Relaxed structures: TiIr2

The crystal structure of TiIr2 was changed from Cmmm to Fd-3m or Pnma. The composition was held, and the atoms and the lattice relaxed within each structure's symmetry.

TiIr2 (Cmmm), relaxed in r2SCAN (our DFT code):
{"group": "Cmmm", "cell": {"a": 3.869, "b": 11.89, "c": 3.787}, "sites": [["Ir", "2a", 0, 0, 0], ["Ir", "2c", 0, 0.5, 0.5], ["Ir", "4j", 0, 0.1659, 0.5], ["Ti", "4i", 0, 0.3443, 0]]}

TiIr2 (Cmmm), relaxed in optB88-vdW (VASP):
{"group": "Cmmm", "cell": {"a": 3.897, "b": 11.971, "c": 3.814}, "sites": [["Ir", "2a", 0, 0, 0], ["Ir", "2c", 0, 0.5, 0.5], ["Ir", "4j", 0, 0.1665, 0.5], ["Ti", "4i", 0, 0.344, 0]]}

TiIr2 (Cmmm), relaxed in r2SCAN+D3(BJ)-ATM (our DFT code):
{"group": "Cmmm", "cell": {"a": 3.861, "b": 11.864, "c": 3.78}, "sites": [["Ir", "2a", 0, 0, 0], ["Ir", "2c", 0, 0.5, 0.5], ["Ir", "4j", 0, 0.1659, 0.5], ["Ti", "4i", 0, 0.3441, 0]]}

TiIr2 (Cmmm), relaxed in OFR2 (VASP):
{"group": "Cmmm", "cell": {"a": 3.858, "b": 11.853, "c": 3.778}, "sites": [["Ir", "2a", 0, 0, 0], ["Ir", "2c", 0, 0.5, 0.5], ["Ir", "4j", 0, 0.1661, 0.5], ["Ti", "4i", 0, 0.344, 0]]}

TiIr2 (Cmmm), relaxed in HSE06 (our DFT code):
{"group": "Cmmm", "cell": {"a": 3.857, "b": 11.863, "c": 3.761}, "sites": [["Ir", "2a", 0, 0, 0], ["Ir", "2c", 0, 0.5, 0.5], ["Ir", "4j", 0, 0.1656, 0.5], ["Ti", "4i", 0, 0.3445, 0]]}

TiIr2 (Cmmm), relaxed in HSEsol (our DFT code):
{"group": "Cmmm", "cell": {"a": 3.833, "b": 11.784, "c": 3.738}, "sites": [["Ir", "2a", 0, 0, 0], ["Ir", "2c", 0, 0.5, 0.5], ["Ir", "4j", 0, 0.1656, 0.5], ["Ti", "4i", 0, 0.3444, 0]]}

TiIr2 (Fd-3m), unstable to distortion according to a learned potential, relaxed in optB88-vdW (VASP):
{"group": "Fd-3m", "origin": 2, "cell": {"a": 7.285}, "sites": [["Ir", "16d", 0, 0, 0.5], ["Ti", "8a", 0.125, 0.125, 0.125]]}

TiIr2 (Fd-3m), unstable to distortion according to a learned potential, relaxed in r2SCAN+D3(BJ)-ATM (our DFT code):
{"group": "Fd-3m", "origin": 2, "cell": {"a": 7.215}, "sites": [["Ir", "16d", 0, 0, 0.5], ["Ti", "8a", 0.125, 0.125, 0.125]]}

TiIr2 (Fd-3m), unstable to distortion according to a learned potential, relaxed in OFR2 (VASP):
{"group": "Fd-3m", "origin": 2, "cell": {"a": 7.215}, "sites": [["Ir", "16d", 0, 0, 0.5], ["Ti", "8a", 0.125, 0.125, 0.125]]}

TiIr2 (Fd-3m), unstable to distortion according to a learned potential, relaxed in HSE06 (our DFT code):
{"group": "Fd-3m", "origin": 2, "cell": {"a": 7.198}, "sites": [["Ir", "16d", 0, 0, 0.5], ["Ti", "8a", 0.125, 0.125, 0.125]]}

TiIr2 (Pnma), relaxed in optB88-vdW (VASP):
{"group": "Pnma", "cell": {"a": 5.462, "b": 3.915, "c": 8.329}, "sites": [["Ir", "4c", 0.1075, 0.25, 0.2459], ["Ir", "4c", 0.1386, 0.25, 0.5769], ["Ti", "4c", 0.145, 0.25, 0.9003]]}

TiIr2 (Pnma), relaxed in r2SCAN+D3(BJ)-ATM (our DFT code):
{"group": "Pnma", "cell": {"a": 5.411, "b": 3.878, "c": 8.263}, "sites": [["Ir", "4c", 0.1093, 0.25, 0.2477], ["Ir", "4c", 0.1369, 0.25, 0.5773], ["Ti", "4c", 0.1435, 0.25, 0.9001]]}

TiIr2 (Pnma), relaxed in OFR2 (VASP):
{"group": "Pnma", "cell": {"a": 5.408, "b": 3.876, "c": 8.253}, "sites": [["Ir", "4c", 0.1093, 0.25, 0.2472], ["Ir", "4c", 0.1364, 0.25, 0.5774], ["Ti", "4c", 0.1436, 0.25, 0.9004]]}

TiIr2 (Pnma), relaxed in HSE06 (our DFT code):
{"group": "Pnma", "cell": {"a": 5.393, "b": 3.878, "c": 8.24}, "sites": [["Ir", "4c", 0.1074, 0.25, 0.2478], ["Ir", "4c", 0.1379, 0.25, 0.5769], ["Ti", "4c", 0.1454, 0.25, 0.8995]]}

TiIr2 (Pnma), relaxed in HSEsol (our DFT code):
{"group": "Pnma", "cell": {"a": 5.36, "b": 3.85, "c": 8.192}, "sites": [["Ir", "4c", 0.1084, 0.25, 0.2483], ["Ir", "4c", 0.1375, 0.25, 0.577], ["Ti", "4c", 0.1446, 0.25, 0.8996]]}
